Relaxed structures: NbS2

A second layer was laid on a sheet of NbS2, in different stackings. The atoms and the in-plane lattice relaxed, and the threefold axis kept the layers from sliding.

A sheet of NbS2, relaxed in r2SCAN+rVV10 (VASP):
3
Lattice="3.3397 0 0 -1.6698 2.8922 0 0 0 16.1287" pbc="T T F"
S 0 1.928 6.51
Nb 0 0 8.063
S 0 1.928 9.615

A sheet of NbS2, two layers, parallel, S over S, relaxed in LDA (SIESTA):
6
Lattice="3.2864 0 0 -1.6432 2.8461 0 0 0 22.9671" pbc="T T F"
S 0 0 6.788
Nb 1.643 0.949 8.357
S 0 0 9.903
S 0 0 13.064
Nb 1.643 0.949 14.61
S 0 0 16.179

A sheet of NbS2, two layers, parallel, S over a hollow, relaxed in PBE+D3(BJ) (VASP):
6
Lattice="3.3043 0 0 -1.6521 2.8616 0 0 0 22.2671" pbc="T T F"
S 0 0 6.599
Nb 1.652 0.954 8.174
S 0 0 9.734
S 0 1.908 12.532
Nb 0 0 14.096
S 0 1.908 15.666

A sheet of NbS2, two layers, parallel, S over a hollow, relaxed in LDA (SIESTA):
6
Lattice="3.2838 0 0 -1.6419 2.8438 0 0 0 22.2671" pbc="T T F"
S 0 0 6.644
Nb 1.642 0.948 8.21
S 0 0 9.767
S 0 1.896 12.5
Nb 0 0 14.061
S 0 1.896 15.619

A sheet of NbS2, two layers, turned 180°, S over S, relaxed in PBE+D3(BJ) (VASP):
6
Lattice="3.3058 0 0 -1.6529 2.8629 0 0 0 22.9671" pbc="T T F"
S 0 0 6.719
Nb 1.653 0.954 8.294
S 0 0 9.852
S 0 0 13.115
Nb 0 1.909 14.674
S 0 0 16.248

A sheet of NbS2, two layers, turned 180°, S over S, relaxed in LDA (SIESTA):
6
Lattice="3.2849 0 0 -1.6424 2.8448 0 0 0 22.9671" pbc="T T F"
S 0 0 6.752
Nb 1.642 0.948 8.317
S 0 0 9.87
S 0 0 13.097
Nb 0 1.897 14.65
S 0 0 16.215

A sheet of NbS2, two layers, turned 180°, S over a hollow, relaxed in r2SCAN+rVV10 (VASP):
6
Lattice="3.3378 0 0 -1.6689 2.8907 0 0 0 22.2671" pbc="T T F"
S 0 0 6.562
Nb 1.669 0.964 8.121
S 0 0 9.668
S 0 1.927 12.599
Nb 1.669 0.964 14.146
S 0 1.927 15.705

A sheet of NbS2, two layers, turned 180°, S over a hollow, relaxed in LDA (SIESTA):
6
Lattice="3.2834 0 0 -1.6417 2.8435 0 0 0 22.2671" pbc="T T F"
S 0 0 6.716
Nb 1.642 0.948 8.284
S 0 0 9.836
S 0 1.896 12.431
Nb 1.642 0.948 13.983
S 0 1.896 15.551
